Crystal record: Ge2SbAsS5 (P3m1)

Ge2SbAsS5 was derived from Ge2SbAsTe5 (P3m1; itself made from Ge2As2Te5 by substitution) by replacing Te by S.

How was it computed?
rev-vdW-DF2: plane-wave DFT (VASP), gave the structure
HSE06@PBE: hybrid DFT (GPAW), at the rev-vdW-DF2 geometry
GLLB-SC: DFT with a model potential (GPAW), at the rev-vdW-DF2 geometry

Computing times, on virtual CPUs of a shared server
Method | k-points | One run
rev-vdW-DF2 (VASP) | 8×8×2 | not given
GLLB-SC (GPAW) | 8×8×2 | 65 s on 2 CPUs
HSE06@PBE (GPAW) | 4×4×1 | 45 s on 2 CPUs
One run is the wall time to compute the 9-atom cell from scratch, at fixed geometry with those k-points, plus any analysis of its bands, orbitals and charges, which differs between methods.

A machine-learned potential finds that this structure, once disturbed, distorts and gains at least 10 meV per atom. The formation energy's elemental references include the S8 molecule.

Where are the atoms?
The crystal is trigonal, P3m1 (No. 156), with a = 3.791 Å, c = 15.335 Å. Its sites are Ge 1b (1/3, 2/3, 0.3911), 1c (2/3, 1/3, 0.5986); As 1a (0, 0, 0.1817); Sb 1a (0, 0, 0.8229); S 1c (2/3, 1/3, 0.2910), 1b (1/3, 2/3, 0.0982), 1c (2/3, 1/3, 0.9205), 1a (0, 0, 0.4956), 1b (1/3, 2/3, 0.7004).

What does the calculation predict?
Property | Method and value
Band gap (eV) | rev-vdW-DF2 gives 0.50, HSE06@PBE gives 0.76, GLLB-SC gives 0.84
Formation energy (eV/atom) | rev-vdW-DF2 gives −0.306
Volume per atom (Å³) | rev-vdW-DF2 gives 21.21
Harmonic-mean electron mass (m_e) | rev-vdW-DF2 gives 0.594

In rev-vdW-DF2 the gap is direct. Local-orbital PBE in the program PySCF disagrees on the harmonic-mean electron mass, giving 1.122 m_e. LDA in the program GPAW disagrees on the harmonic-mean electron mass, giving 0.436 m_e.